Crystal record: CrRu2Pt3 (Amm2)

This crystal was derived from CrIr5 (P-62m) by replacing Ir by Ru, then replacing 60% of the Ru by Pt in an ordered pattern.

The geometry is from r2SCAN (VASP, 450 eV cutoff) under symmetry constraints. Values from the machine-learned potential PET-OMat-S follow a separate relaxation.

Computing times, on virtual CPUs of a shared Intel Xeon server
Method | k-points | One run
r2SCAN (VASP) | 9×9×9 | not given
r2SCAN (GPAW) | 9×9×9 | 4.8 min on 8 CPUs
r2SCAN-L (VASP) | 9×9×9 | not given
revTPSS (VASP) | 9×9×9 | not given
PET-OMat-S | n/a | under 1 s on 1 CPU
One run is the wall time to compute the 6-atom cell from scratch, at fixed geometry with those k-points, plus any analysis of its bands, orbitals and charges, which differs between methods.

The properties listed below are for a state with no moment on Cr. The density of states is a broadened average over interpolated bands, and can be 20% or more from the value at the Fermi level itself.

The crystal is orthorhombic, Amm2 (No. 38), with a = 4.357 Å, b = 8.161 Å, c = 4.742 Å. Its sites are Cr 2a (0, 0, 0.005); Pt 4d (0, 0.169, 0.494), 2b (1/2, 0, 0.679); Ru 4e (1/2, 0.163, 0.164).

At 0 K, PET-OMat-S finds no imaginary vibration in a supercell of 48 atoms.

Formation energy (eV/atom): r2SCAN gives 0.000, PET-OMat-S gives −0.057
Volume per atom (Å³): r2SCAN gives 14.05, PET-OMat-S gives 14.30
Bulk modulus (GPa): PET-OMat-S gives 248
Density of states within 0.4 eV of E_F (states/eV per atom): r2SCAN gives 1.05

It has no band gap in r2SCAN, and the states at the Fermi level are mainly Ru d, Pt d and Cr d.